Relaxed structures: Bi3SbS3Te3

In Bi3SbS3Te3, one S atom in 9 (next to 3 Bi) was replaced by P, As or I. All runs used one cell of 30 atoms, in which the atoms and the lattice relaxed.

Bi3SbS3Te3 (Cm), relaxed in rVV10 (our DFT code):
{"group": "Cm", "cell": {"a": 7.373, "b": 4.258, "c": 19.723, "beta": 97.32}, "sites": [["Bi", "2a", 0.1974, 0.5, 0.0911], ["Bi", "2a", 0.2884, 0, 0.8683], ["Bi", "2a", 0.3107, 0.5, 0.4311], ["S", "2a", 0.0086, 0.5, 0.5215], ["S", "2a", 0.0989, 0.5, 0.7999], ["S", "2a", 0.3926, 0.5, 0.6757], ["Sb", "2a", 0.2012, 0, 0.6108], ["Te", "2a", 0.1121, 0, 0.336], ["Te", "2a", 0.3967, 0, 0.1858], ["Te", "2a", 0.4933, 0.5, 0.9797]]}

Bi3SbS3Te3 (Cm), relaxed in HSE06+D3(BJ) (our DFT code):
{"group": "Cm", "cell": {"a": 7.107, "b": 4.113, "c": 19.2, "beta": 97.14}, "sites": [["Bi", "2a", 0.1999, 0.5, 0.0925], ["Bi", "2a", 0.2933, 0, 0.871], ["Bi", "2a", 0.3082, 0.5, 0.4297], ["S", "2a", 0.0074, 0.5, 0.5201], ["S", "2a", 0.1037, 0.5, 0.8017], ["S", "2a", 0.3892, 0.5, 0.6734], ["Sb", "2a", 0.1918, 0, 0.6082], ["Te", "2a", 0.1116, 0, 0.3338], ["Te", "2a", 0.3983, 0, 0.1879], ["Te", "2a", 0.4967, 0.5, 0.9817]]}

Bi3SbS3Te3 (Cm), relaxed in LDA (CP2K):
{"group": "Cm", "cell": {"a": 7.184, "b": 4.149, "c": 18.971, "beta": 97.4}, "sites": [["Bi", "2a", 0.189, 0, 0.5672], ["Bi", "2a", 0.2123, 0.5, 0.1341], ["Bi", "2a", 0.3024, 0, 0.9096], ["S", "2a", 0.1063, 0, 0.3196], ["S", "2a", 0.4034, 0, 0.2062], ["S", "2a", 0.4915, 0, 0.4761], ["Sb", "2a", 0.2965, 0.5, 0.3876], ["Te", "2a", 0.0074, 0, 0.0223], ["Te", "2a", 0.1025, 0.5, 0.8125], ["Te", "2a", 0.3886, 0.5, 0.6645]]}

P substituting for S (next to 3 Bi) in Bi3SbS3Te3 (Cm), 1 in 9, spin-polarized, relaxed in rVV10 (our DFT code):
30
Lattice="6.3467 3.6643 0.0065 0.0003 -7.3292 -0.0033 -2.1306 -1.2301 -19.6692" pbc="T T T"
Te -0.015 -4.89 -19.347
Te 2.105 -1.232 -19.343
Te 4.226 2.44 -19.336
Bi 2.1 -3.751 -17
Bi 0.048 0.028 -16.995
Bi 4.148 0.029 -16.997
S -0.018 -2.45 -15.685
S 4.216 -2.456 -15.682
P 2.1 1.212 -15.535
S -0.002 -4.891 -13.322
S 2.111 -1.221 -13.319
S 4.204 2.427 -13.319
Sb 2.098 -3.678 -12.023
Sb -0.016 -0.009 -12.019
Sb 4.211 -0.009 -12.02
S 4.234 -2.459 -10.274
S -0.012 -2.433 -10.278
S 2.105 1.215 -10.271
Bi -0.009 -4.888 -8.484
Bi 2.11 -1.228 -8.481
Bi 4.221 2.437 -8.474
Te 2.101 -3.668 -6.604
Te -0.001 -0.001 -6.615
Te 4.22 -0.012 -6.601
Te 4.239 -2.467 -3.686
Te -0.016 -2.424 -3.69
Te 2.15 1.241 -3.691
Bi 0.005 -4.881 -1.842
Bi 2.122 -1.22 -1.839
Bi 4.239 2.447 -1.7

P substituting for S (next to 3 Bi) in Bi3SbS3Te3 (Cm), 1 in 9, spin-polarized, relaxed in r2SCAN+D3(BJ) (our DFT code):
30
Lattice="6.2183 3.5902 0.001 -0.0012 -7.1782 -0.0005 -2.0746 -1.1977 -19.731" pbc="T T T"
Te 0 -4.787 -19.406
Te 2.071 -1.195 -19.406
Te 4.147 2.394 -19.409
Bi 2.066 -3.671 -17.099
Bi 0.064 0.037 -17.085
Bi 4.071 0.037 -17.099
S -0.004 -2.402 -15.798
S 4.135 -2.39 -15.797
P 2.073 1.197 -15.659
S 0.017 -4.842 -13.304
S 2.032 -1.152 -13.304
S 4.168 2.406 -13.304
Sb 0.017 0.01 -12.053
Sb 2.074 -3.612 -12.013
Sb 4.126 0.014 -12.013
S -0.009 -2.451 -10.313
S 4.09 -2.37 -10.312
S 2.13 1.23 -10.344
Bi -0.012 -4.792 -8.546
Bi 2.062 -1.203 -8.546
Bi 4.164 2.404 -8.542
Te 2.064 -3.59 -6.718
Te 0.002 0.001 -6.68
Te 4.14 -0.005 -6.718
Te -0.017 -2.379 -3.61
Te 4.149 -2.414 -3.61
Te 2.099 1.212 -3.615
Bi 0.001 -4.784 -1.789
Bi 2.075 -1.195 -1.788
Bi 4.149 2.395 -1.67

P substituting for S (next to 3 Bi) in Bi3SbS3Te3 (Cm), 1 in 9, spin-polarized, relaxed in LDA (CP2K):
30
Lattice="6.1997 3.5794 0.0225 -0.0214 -7.1216 -0.0112 -2.1188 -1.2233 -18.9294" pbc="T T T"
Te -0.058 -4.769 -18.574
Te 2.019 -1.208 -18.563
Te 4.094 2.363 -18.551
Bi 1.982 -3.659 -16.308
Bi -0.001 -0.001 -16.306
Bi 4 0.004 -16.297
S -0.073 -2.406 -14.977
S 4.058 -2.402 -14.965
P 2 1.155 -14.835
S -0.009 -4.782 -12.923
S 2.033 -1.159 -12.912
S 4.081 2.356 -12.901
Sb 2.035 -3.576 -11.605
Sb -0.011 -0.006 -11.603
Sb 4.098 0.008 -11.594
S -0.051 -2.386 -9.936
S 4.087 -2.393 -9.925
S 2.029 1.172 -9.94
Bi -0.049 -4.76 -8.2
Bi 2.031 -1.205 -8.188
Bi 4.108 2.372 -8.17
Te -0.043 -0.025 -6.354
Te 1.993 -3.582 -6.338
Te 4.072 -0.026 -6.327
Te 4.145 -2.367 -3.561
Te 0.001 -2.348 -3.573
Te 2.121 1.224 -3.57
Bi 0.003 -4.745 -1.749
Bi 2.071 -1.167 -1.738
Bi 4.154 2.398 -1.616

As substituting for S (next to 3 Bi) in Bi3SbS3Te3 (Cm), 1 in 9, relaxed in rVV10 (our DFT code):
30
Lattice="6.5026 3.7543 -0.0763 -0.0282 -7.4597 0.0382 -1.9922 -1.1502 -19.2462" pbc="T T T"
Te 2.426 -1.032 -18.962
Te 0.291 -4.842 -18.923
Te -1.902 -1.098 -18.794
Bi 2.391 -3.564 -16.706
Bi 0.132 0.076 -16.701
Bi 4.584 0.147 -16.744
S 4.57 -2.389 -15.415
S 0.188 -2.308 -15.377
As 2.528 1.46 -15.137
S 3.856 2.226 -13.282
S 0.008 -4.766 -13.011
S 2.351 -1.316 -13.049
Sb 2.027 -3.696 -11.773
Sb 4.287 -0.102 -11.812
Sb 0.115 0.066 -11.67
S 1.965 1.134 -10.168
S 4.577 -2.543 -10.133
S 0.058 -2.225 -10.095
Bi 0.009 -4.924 -8.255
Bi 2.215 -1.236 -8.294
Bi 4.388 2.534 -8.33
Te 0.065 0.038 -6.529
Te 4.393 0.064 -6.483
Te 2.224 -3.688 -6.445
Te 0.085 -2.459 -3.603
Te 4.388 -2.403 -3.641
Te 2.237 1.292 -3.624
Bi 2.251 -1.215 -1.766
Bi 4.386 2.532 -1.839
Bi 0.045 -4.903 -1.728

As substituting for S (next to 3 Bi) in Bi3SbS3Te3 (Cm), 1 in 9, relaxed in r2SCAN+D3(BJ) (our DFT code):
30
Lattice="6.3957 3.6926 -0.0839 -0.0273 -7.3378 0.042 -1.9423 -1.1214 -19.2058" pbc="T T T"
Te 0.318 -4.736 -18.855
Te 2.426 -1.002 -18.897
Te -1.84 -1.062 -18.737
Bi 2.41 -3.49 -16.691
Bi 0.186 0.107 -16.694
Bi 4.551 0.187 -16.733
S 4.55 -2.332 -15.442
S 0.228 -2.231 -15.4
As 2.506 1.447 -15.162
S 3.69 2.131 -13.246
S 2.368 -1.364 -12.985
S -0.024 -4.605 -12.943
Sb 4.207 -0.117 -11.785
Sb 1.974 -3.636 -11.743
Sb 0.066 0.038 -11.596
S 1.877 1.083 -10.157
S 4.549 -2.529 -10.146
S 0.057 -2.134 -10.104
Bi 4.29 2.477 -8.369
Bi 0.01 -4.855 -8.285
Bi 2.168 -1.209 -8.327
Te 0.048 0.028 -6.613
Te 4.322 0.063 -6.555
Te 2.188 -3.627 -6.513
Te 0.097 -2.408 -3.496
Te 4.332 -2.357 -3.538
Te 2.221 1.282 -3.523
Bi 4.333 2.502 -1.778
Bi 0.07 -4.807 -1.668
Bi 2.24 -1.181 -1.71

As substituting for S (next to 3 Bi) in Bi3SbS3Te3 (Cm), 1 in 9, relaxed in LDA (CP2K):
30
Lattice="6.3133 3.645 -0.0518 -0.0237 -7.249 0.0259 -1.9826 -1.1447 -18.5528" pbc="T T T"
Te 0.196 -4.754 -18.195
Te 2.271 -1.057 -18.221
Te -1.92 -1.108 -18.09
Bi 2.225 -3.523 -16.051
Bi 4.351 0.085 -16.077
Bi 0.051 0.03 -16.046
S 4.343 -2.368 -14.73
S 0.097 -2.304 -14.704
As 2.354 1.359 -14.506
S 3.806 2.198 -12.84
S 0.05 -4.701 -12.616
S 2.243 -1.21 -12.642
Sb 4.178 -0.063 -11.363
Sb 0.137 0.079 -11.384
Sb 2.011 -3.599 -11.337
S 4.389 -2.443 -9.78
S 0.055 -2.226 -9.754
S 1.959 1.131 -9.848
Bi 4.267 2.463 -8.051
Bi 0.01 -4.769 -8.006
Bi 2.165 -1.211 -8.032
Te 0.065 0.037 -6.292
Te 2.154 -3.586 -6.196
Te 4.261 0.054 -6.222
Te 0.059 -2.396 -3.506
Te 4.244 -2.355 -3.532
Te 2.157 1.245 -3.513
Bi 0.019 -4.782 -1.664
Bi 2.157 -1.196 -1.69
Bi 4.238 2.447 -1.727

I substituting for S (next to 3 Bi) in Bi3SbS3Te3 (Cm), 1 in 9, relaxed in rVV10 (our DFT code):
30
Lattice="6.4526 3.7254 0.0356 0.0356 -7.5125 -0.0178 -2.2336 -1.2896 -19.7159" pbc="T T T"
Te 0.012 -5.095 -19.389
Te 2.082 -1.23 -19.371
Te 4.152 2.397 -19.336
Bi 2.096 -3.585 -17.307
Bi -0.287 -0.166 -17.322
Bi 4.432 -0.18 -17.289
S -0.066 -2.552 -15.925
S 4.245 -2.568 -15.907
I 2.081 1.201 -15.474
S -0.143 -4.962 -13.174
S 2.119 -1.43 -13.156
S 4.4 2.541 -13.151
Sb 2.075 -3.664 -11.898
Sb 4.352 -0.158 -11.88
Sb -0.185 -0.107 -11.92
S -0.002 -2.565 -10.255
S 4.266 -2.506 -10.237
S 2.135 1.233 -10.008
Bi 0.052 -5.073 -8.438
Bi 2.121 -1.205 -8.421
Bi 4.207 2.429 -8.429
Te 2.158 -3.779 -6.62
Te -0.052 -0.03 -6.587
Te 4.294 -0.029 -6.602
Te 0.069 -2.537 -3.711
Te 4.325 -2.459 -3.693
Te 2.094 1.209 -3.694
Bi 4.296 2.48 -2.071
Bi 0.027 -5.011 -1.847
Bi 2.163 -1.258 -1.829

I substituting for S (next to 3 Bi) in Bi3SbS3Te3 (Cm), 1 in 9, relaxed in r2SCAN+D3(BJ) (our DFT code):
30
Lattice="6.4773 3.7397 -0.0145 -0.074 -7.3511 0.0072 -2.1272 -1.2281 -19.7898" pbc="T T T"
Te -0.001 -4.957 -19.482
Te 2.11 -1.134 -19.489
Te 4.265 2.462 -19.481
Bi 2.087 -3.452 -17.488
Bi 4.457 -0.078 -17.495
Bi -0.231 -0.133 -17.428
S -0.067 -2.495 -16.117
S 4.209 -2.422 -16.124
I 2.2 1.27 -15.651
S -0.189 -5.04 -13.173
S 1.944 -1.255 -13.181
S 4.614 2.664 -13.143
Sb 0.033 0.019 -11.951
Sb 2.339 -3.361 -11.888
Sb 4.663 0.095 -11.895
S -0.046 -2.673 -10.288
S 4.065 -2.315 -10.296
S 2.3 1.328 -10.016
Bi 0.121 -4.956 -8.461
Bi 2.172 -1.029 -8.468
Bi 4.33 2.5 -8.49
Te 2.13 -3.637 -6.73
Te 4.318 0.052 -6.738
Te 0.005 0.003 -6.603
Te 0.021 -2.491 -3.638
Te 4.257 -2.347 -3.646
Te 2.093 1.209 -3.624
Bi 4.313 2.49 -2.073
Bi -0.068 -4.912 -1.809
Bi 2.116 -1.214 -1.816

I substituting for S (next to 3 Bi) in Bi3SbS3Te3 (Cm), 1 in 9, relaxed in HSE06+D3(BJ) (our DFT code):
30
Lattice="6.3736 3.6798 -0.0425 -0.0694 -7.2394 0.0213 -2.0311 -1.1726 -18.8133" pbc="T T T"
Te 2.157 -1.077 -18.567
Te 4.264 2.462 -18.594
Te 0.076 -4.833 -18.546
Bi 2.134 -3.361 -16.593
Bi 4.46 -0.031 -16.614
Bi -0.13 -0.075 -16.55
S 0.022 -2.4 -15.216
S 4.237 -2.34 -15.237
I 2.218 1.281 -14.821
S -0.128 -4.888 -12.513
S 2.007 -1.226 -12.535
S 4.53 2.615 -12.524
Sb 2.296 -3.383 -11.309
Sb 0.08 0.046 -11.307
Sb 4.523 0.12 -11.331
S -0.021 -2.524 -9.715
S 4.108 -2.315 -9.736
S 2.257 1.303 -9.575
Bi 2.156 -1.055 -8.051
Bi 4.289 2.476 -8.074
Bi 0.095 -4.845 -8.03
Te 2.11 -3.568 -6.278
Te 4.27 0.052 -6.299
Te 0.024 0.014 -6.205
Te 4.192 -2.343 -3.655
Te 2.08 1.201 -3.655
Te -0.002 -2.438 -3.634
Bi 4.24 2.448 -2.024
Bi 2.094 -1.19 -1.851
Bi -0.052 -4.831 -1.829

I substituting for S (next to 3 Bi) in Bi3SbS3Te3 (Cm), 1 in 9, relaxed in LDA (CP2K):
30
Lattice="6.2957 3.6348 0.0172 0.0371 -7.3338 -0.0086 -2.1413 -1.2363 -18.7137" pbc="T T T"
Te 0.055 -4.948 -18.397
Te 2.075 -1.177 -18.388
Te 4.1 2.367 -18.365
Bi 2.096 -3.48 -16.392
Bi -0.211 -0.122 -16.395
Bi 4.367 -0.143 -16.384
S -0.019 -2.459 -14.984
S 4.194 -2.486 -14.975
I 2.076 1.199 -14.629
S -0.102 -4.856 -12.543
S 2.076 -1.359 -12.534
S 4.283 2.473 -12.529
Sb 2.078 -3.639 -11.296
Sb 4.22 -0.08 -11.288
Sb -0.087 -0.05 -11.315
S -0.029 -2.49 -9.7
S 4.162 -2.479 -9.691
S 2.099 1.212 -9.605
Bi 4.161 2.402 -8.057
Bi 0.041 -4.917 -8.048
Bi 2.095 -1.205 -8.039
Te 2.106 -3.685 -6.248
Te -0.033 -0.019 -6.237
Te 4.194 -0.033 -6.24
Te 0.041 -2.471 -3.614
Te 4.213 -2.428 -3.605
Te 2.062 1.19 -3.602
Bi 4.183 2.415 -1.931
Bi 0.02 -4.895 -1.785
Bi 2.104 -1.234 -1.777
